LaHfGa8 (C2/m)

This crystal was derived from SrHfGa8 (C2/m; itself made from EuGa4 by substitution) by replacing Sr by La.

We optimised the atoms and lattice with plane-wave PBEsol in GPAW, keeping the symmetry. For comparison we relaxed it with the machine-learned potential PET-OMat-S.

Computing times, on virtual CPUs of a shared server
Method | k-points | One run
PBEsol (GPAW) | 8×8×4 | 5.4 min on 4 CPUs
r2SCAN (GPAW) | 8×8×4 | 13 min on 8 CPUs
PET-OMat-S | n/a | under 1 s on 1 CPU
One run is the wall time to compute the 10-atom cell from scratch, at fixed geometry with those k-points, plus any analysis of its bands, orbitals and charges, which differs between methods.

A machine-learned potential finds that this structure, once disturbed, distorts and gains at least 19 meV per atom. The density of states is a broadened average over interpolated bands, and can be 20% or more from the value at the Fermi level itself. The k-mesh alone can make changes of about 3% in the density of states, so its trend here is hardly resolved.

The crystal is monoclinic (C2/m). Its primitive cell in extended XYZ format, in Å:
10
Lattice="5.5113 -2.3471 0.2286 5.5113 2.3471 0.2286 -2.915 0 7.2613" pbc="T T T"
Ga 1.833 0 4.882
Ga 6.272 0 5.434
Ga -0.224 0 6.527
Ga 3.846 0 6.35
Ga 4.262 0 1.369
Ga 8.331 0 1.191
Ga 1.836 0 2.284
Ga 6.274 0 2.836
La -1.457 0 3.631
Hf 0 0 0

Property | Method and value
Formation energy (eV/atom) | PBEsol gives −0.282, PET-OMat-S gives −0.259
Volume per atom (Å³) | PBEsol gives 19.10, PET-OMat-S gives 19.79
Density of states at E_F (states/eV per atom) | PBEsol gives 0.36

It has no band gap in PBEsol.

At 0 K, PET-OMat-S finds almost no stiffness against one strain.